Relaxed structures: BSe

A second layer was laid on a sheet of BSe, in different stackings. The atoms and the in-plane lattice relaxed, and the threefold axis kept the layers from sliding.

A sheet of BSe, two layers, parallel, Se over Se, relaxed in HSE06+D3 (VASP):
8
Lattice="-1.6065 2.7884 0 -1.6116 -2.7855 0 0 0 23.9372" pbc="T T F"
Se -1.608 0.93 6.326
B 0 0 7.252
B 0 0 8.964
Se -1.608 0.93 9.89
Se -1.608 0.93 14.047
B 0 0 14.974
B 0 0 16.685
Se -1.608 0.93 17.612

A sheet of BSe, two layers, parallel, Se over Se, relaxed in rVV10 (VASP):
8
Lattice="-1.6368 2.841 0 -1.642 -2.838 0 0 0 23.9372" pbc="T T F"
Se -1.639 0.948 6.341
B 0 0 7.298
B 0 0 9.007
Se -1.639 0.948 9.965
Se -1.639 0.948 13.972
B 0 0 14.93
B 0 0 16.639
Se -1.639 0.948 17.596

A sheet of BSe, two layers, parallel, Se over Se, relaxed in r2SCAN+D3(BJ) (our DFT code):
8
Lattice="-1.6139 2.8013 0 -1.619 -2.7983 0 0 0 23.9372" pbc="T T F"
Se -1.616 0.935 6.339
B 0 0 7.275
B 0 0 8.983
Se -1.616 0.935 9.919
Se -1.616 0.935 14.018
B 0 0 14.954
B 0 0 16.662
Se -1.616 0.935 17.598

A sheet of BSe, two layers, parallel, Se over Se, relaxed in LDA (our DFT code):
8
Lattice="-1.5953 2.7689 0 -1.6003 -2.766 0 0 0 23.9372" pbc="T T F"
Se -1.597 0.924 6.35
B 0 0 7.28
B 0 0 8.976
Se -1.597 0.924 9.907
Se -1.597 0.924 14.031
B 0 0 14.961
B 0 0 16.657
Se -1.597 0.924 17.587

A sheet of BSe, two layers, turned 180°, Se over a hollow, relaxed in HSE06+D3 (VASP):
8
Lattice="-1.6069 2.789 0 -1.6119 -2.7861 0 0 0 23.2372" pbc="T T F"
Se -1.609 0.931 6.147
B 0 0 7.074
B 0 0 8.785
Se -1.609 0.931 9.71
Se -1.61 -0.928 13.527
B 0 0 14.452
B 0 0 16.164
Se -1.61 -0.928 17.09

A sheet of BSe, two layers, turned 180°, Se over a hollow, relaxed in rVV10 (VASP):
8
Lattice="-1.638 2.843 0 -1.6431 -2.84 0 0 0 23.2372" pbc="T T F"
Se -1.64 0.949 6.233
B 0 0 7.19
B 0 0 8.899
Se -1.64 0.949 9.856
Se -1.641 -0.946 13.381
B 0 0 14.338
B 0 0 16.047
Se -1.641 -0.946 17.004

A sheet of BSe, two layers, turned 180°, Se over a hollow, relaxed in r2SCAN+D3(BJ) (our DFT code):
8
Lattice="-1.6145 2.8022 0 -1.6196 -2.7993 0 0 0 23.2372" pbc="T T F"
Se -1.616 0.935 6.27
B 0 0 7.205
B 0 0 8.913
Se -1.616 0.935 9.848
Se -1.618 -0.932 13.389
B 0 0 14.324
B 0 0 16.032
Se -1.618 -0.932 16.967
